Crystal record: Ca2Ag3AuGe2S4Se4 (P2)

Ca2Ag3AuGe2S4Se4 was built from CaAu2GeS2Se2 (C2) by replacing 75% of the Au by Ag in an ordered pattern.

How was it computed?
We optimised the atoms and lattice with plane-wave HSE06 in VASP, keeping the symmetry. For comparison we relaxed it with r2SCAN (VASP).

Computing times, on virtual CPUs of a shared Intel Xeon server
Method | k-points | One run
HSE06 (VASP) | 2×2×2 | 5.7 min on 12 CPUs
r2SCAN (VASP) | 4×4×3 | 3.5 min on 6 CPUs
TM (VASP) | 4×4×3 | 29 min on 4 CPUs
PBEsol0 (VASP) | 2×2×2 | 3.2 min on 16 CPUs
One run is the wall time to compute the 16-atom cell from scratch, at fixed geometry with those k-points, plus any analysis of its bands, orbitals and charges, which differs between methods. Semilocal runs correct the energies, forces and stresses of HSE06 (VASP) for a coarse k-mesh, and a single run's time leaves them out.

The cell's proportions changed by 25% as it relaxed. A machine-learned potential finds that this structure, once disturbed, distorts and gains at least 29 meV per atom. The formation energy's elemental references include the S8 molecule. The HSE06 k-mesh is coarse, which can put its gap about 0.1 eV off.

Where are the atoms?
Monoclinic, P2 (No. 3), with a = 6.758 Å, b = 7.224 Å, c = 8.238 Å, β = 93.5°
S 2e (0.308, 0.197, 0.644), 2e (0.819, 0.701, 0.152)
Ca 1a (0, 0.999, 0), 1d (1/2, 0.498, 1/2)
Ge 1d (1/2, 0.012, 1/2), 1a (0, 0.519, 0)
Se 2e (0.304, 0.816, 0.329), 2e (0.202, 0.320, 0.166)
Ag 1b (0, 0.791, 1/2), 1c (1/2, 0.298, 0), 1c (1/2, 0.712, 0)
Au 1b (0, 0.201, 1/2)

What does the calculation predict?
Property | Method and value
Band gap (eV) | HSE06 gives 1.60, r2SCAN gives 0.82
Formation energy (eV/atom) | HSE06 gives −0.735, r2SCAN gives −0.752
Volume per atom (Å³) | HSE06 gives 25.09, r2SCAN gives 24.26
Harmonic-mean electron mass (m_e) | r2SCAN gives 0.378

In HSE06 the valence edge is mainly Ag d, Se p and S p. PBEsol in the program VASP disagrees on the band gap, giving 0.22 eV. The hybrid PBEsol0 in the program VASP disagrees on the band gap, giving 2.17 eV.

What is known of its stability?
At 0 K, the machine-learned potential PET-MAD-S 1.6 finds it unstable, with imaginary vibration at the zone centre (down to 53i cm⁻¹).